Relaxed structures: SnSi4C5

One point defect at a time was put into SnSi4C5: Si vacancy; C-on-Si antisite; Sn-on-Si antisite. The perfect cell has 30 atoms. Its lattice was held, and the atoms relaxed.

A neutral Si vacancy in SnSi4C5 (I-4), 30-atom cell, spin-polarized, relaxed in PBEsol (GPAW):
29
Lattice="0 7.089 0 7.089 0 0 3.5445 -3.5445 -6.7485" pbc="T T T"
Sn 7.05 -0.025 -6.747
Si 4.251 1.353 -6.716
C 9.863 1.989 -5.756
C 4.162 -1.896 -5.645
C 8.6 -0.773 -5.496
C 5.549 0.783 -5.478
C 7.248 3.432 -5.501
Si 7.777 -2.149 -4.496
Si 4.929 -0.681 -4.491
Si 9.248 0.699 -4.509
Si 6.383 2.142 -4.484
Sn 3.57 3.54 -4.522
C 6.299 -1.527 -3.5
C 7.876 1.53 -3.501
C 3.545 0.016 -3.365
C 5.096 2.761 -3.25
C 2.001 4.357 -3.25
Si 1.358 2.863 -2.286
Si 5.709 4.248 -2.266
Sn 7.114 0.014 -2.212
Si 4.242 1.384 -2.24
Si 2.901 5.717 -2.242
C 2.794 2.144 -1.399
C 4.351 5.074 -1.25
C 7.073 3.54 -1.139
C 1.524 6.142 -1.089
C 5.538 0.785 -0.995
Si 6.352 2.175 -0.007
Si 4.936 6.377 -0.014

A neutral C-on-Si antisite in SnSi4C5 (I-4), 30-atom cell, relaxed in PBEsol (GPAW):
30
Lattice="0 7.089 0 7.089 0 0 3.5445 -3.5445 -6.7485" pbc="T T T"
Si 4.26 1.456 -6.722
C 4.5 -2.105 -5.889
C 9.817 2.033 -5.748
C 6.918 3.616 -5.745
C 8.682 -0.815 -5.488
C 5.55 0.786 -5.501
Si 4.961 -0.732 -4.556
Si 7.766 -2.172 -4.507
Si 9.254 0.704 -4.517
Si 6.345 2.19 -4.513
Sn 3.562 3.58 -4.514
C 6.315 -1.534 -3.494
C 7.864 1.573 -3.537
C 3.555 -0.027 -3.402
C 5.048 2.748 -3.211
C 1.998 4.325 -3.21
Si 5.703 4.244 -2.254
Sn 7.117 0.021 -2.237
Si 4.216 1.341 -2.209
Si 1.384 2.808 -2.223
Si 2.841 5.74 -2.206
C 4.32 5.064 -1.251
C 2.683 1.826 -1.113
C 7.105 3.586 -1.121
C 5.553 0.785 -0.996
C 1.618 6.491 -0.884
C 2.151 0.696 -0.026
Si 6.455 2.142 -0.008
Sn 3.546 3.483 -0.003
Si 4.875 6.404 -0.018

A neutral Sn-on-Si antisite in SnSi4C5 (I-4), 30-atom cell, relaxed in PBEsol (GPAW):
30
Lattice="0 7.089 0 7.089 0 0 3.5445 -3.5445 -6.7485" pbc="T T T"
Sn 5.719 -2.835 -6.746
Si 9.878 -1.369 -6.731
Si 4.236 1.327 -6.742
C 9.871 1.975 -5.76
C 4.177 -1.929 -5.645
C 8.588 -0.768 -5.494
C 5.547 0.79 -5.482
C 7.245 3.462 -5.52
Si 7.806 -2.156 -4.478
Si 4.9 -0.676 -4.48
Si 9.249 0.694 -4.503
Si 6.423 2.134 -4.463
Sn 3.522 3.516 -4.479
C 6.284 -1.556 -3.533
C 7.889 1.514 -3.477
C 3.536 0.024 -3.35
C 5.114 2.762 -3.265
C 2.003 4.341 -3.256
Sn 7.06 -0.027 -2.267
Si 4.265 1.413 -2.258
Si 1.372 2.873 -2.285
Si 5.71 4.243 -2.271
Si 2.854 5.688 -2.263
C 2.825 2.169 -1.367
C 4.354 5.116 -1.269
C 7.071 3.513 -1.127
C 1.479 6.152 -1.09
C 5.54 0.79 -0.991
Sn 3.551 3.613 -0.002
Si 4.978 6.376 -0.008
